Relaxed structures: MgNiH2

One point defect at a time was put into strained MgNiH2: H vacancy; Mg vacancy; Ni vacancy. The perfect cell has 32 atoms. Its lattice was held, and the atoms relaxed.

MgNiH2 (P4/mmm), under +1% of biaxial strain in the (001) plane (on the ordered crystal's own axes), relaxed in PBEsol (VASP):
{"group": "P4/mmm", "cell": {"a": 3.285, "c": 3.124}, "sites": [["H", "2e", 0, 0.5, 0.5], ["Mg", "1a", 0, 0, 0], ["Ni", "1d", 0.5, 0.5, 0.5]]}

A neutral H vacancy in MgNiH2 (P4/mmm), under +1% of biaxial strain in the (001) plane (on the ordered crystal's own axes), 32-atom cell, relaxed in PBEsol (VASP):
{"group": "Immm", "cell": {"a": 6.569, "b": 6.569, "c": 12.494}, "sites": [["H", "2b", 0, 0.5, 0.5], ["H", "2c", 0, 0, 0.5], ["H", "2d", 0, 0.5, 0], ["H", "4i", 0, 0, 0.2571], ["H", "4j", 0, 0.5, 0.255], ["H", "8k", 0.25, 0.25, 0.25], ["H", "8n", 0.248, 0.2436, 0], ["Mg", "8m", 0.242, 0, 0.1227], ["Mg", "8m", 0.2469, 0.5, 0.125], ["Ni", "4g", 0, 0.249, 0], ["Ni", "4h", 0, 0.2493, 0.5], ["Ni", "8l", 0, 0.2502, 0.2517]]}

A neutral Mg vacancy in MgNiH2 (P4/mmm), under +1% of biaxial strain in the (001) plane (on the ordered crystal's own axes), 32-atom cell, relaxed in PBEsol (VASP):
{"group": "I4/mmm", "cell": {"a": 6.569, "c": 12.494}, "sites": [["H", "16n", 0, 0.2469, 0.3718], ["H", "16n", 0, 0.2482, 0.1153], ["Mg", "2b", 0, 0, 0.5], ["Mg", "4c", 0, 0.5, 0], ["Mg", "4d", 0, 0.5, 0.25], ["Mg", "4e", 0, 0, 0.2381], ["Ni", "16m", 0.2482, 0.2482, 0.3733]]}

A neutral Ni vacancy in MgNiH2 (P4/mmm), under +1% of biaxial strain in the (001) plane (on the ordered crystal's own axes), 32-atom cell, relaxed in PBEsol (VASP):
{"group": "I4/mmm", "cell": {"a": 6.569, "c": 12.494}, "sites": [["H", "8i", 0, 0.2478, 0], ["H", "8j", 0, 0.2598, 0.5], ["H", "16n", 0, 0.2488, 0.2553], ["Mg", "16m", 0.2496, 0.2496, 0.1241], ["Ni", "2a", 0, 0, 0], ["Ni", "4c", 0, 0.5, 0], ["Ni", "4d", 0, 0.5, 0.25], ["Ni", "4e", 0, 0, 0.2374]]}
